Relaxed structures: YPO4

In YPO4, every Y atom was replaced by Sc, La or Lu. Each began in the structure of YPO4, and the atoms and the lattice relaxed within its symmetry.

ScPO4 (I41/amd), relaxed in LDA (GPAW):
{"group": "I4_1/amd", "origin": 2, "cell": {"a": 6.51, "c": 5.749}, "sites": [["O", "16h", 0, 0.0677, 0.7037], ["P", "4a", 0, 0.25, 0.875], ["Sc", "4b", 0, 0.25, 0.375]]}

LaPO4 (I41/amd), relaxed in PBEsol (VASP):
{"group": "I4_1/amd", "origin": 2, "cell": {"a": 7.2, "c": 6.289}, "sites": [["La", "4b", 0, 0.25, 0.375], ["O", "16h", 0, 0.0797, 0.7235], ["P", "4a", 0, 0.25, 0.875]]}

ScPO4 (I41/amd), held on the lattice of YPO4, relaxed in PBEsol (VASP):
{"group": "I4_1/amd", "origin": 2, "cell": {"a": 6.883, "c": 6.006}, "sites": [["O", "16h", 0, 0.076, 0.7056], ["P", "4a", 0, 0.25, 0.875], ["Sc", "4b", 0, 0.25, 0.375]]}

ScPO4 (I41/amd), held on the lattice of YPO4, relaxed in LDA (GPAW):
{"group": "I4_1/amd", "origin": 2, "cell": {"a": 6.812, "c": 5.963}, "sites": [["O", "16h", 0, 0.0747, 0.7043], ["P", "4a", 0, 0.25, 0.875], ["Sc", "4b", 0, 0.25, 0.375]]}
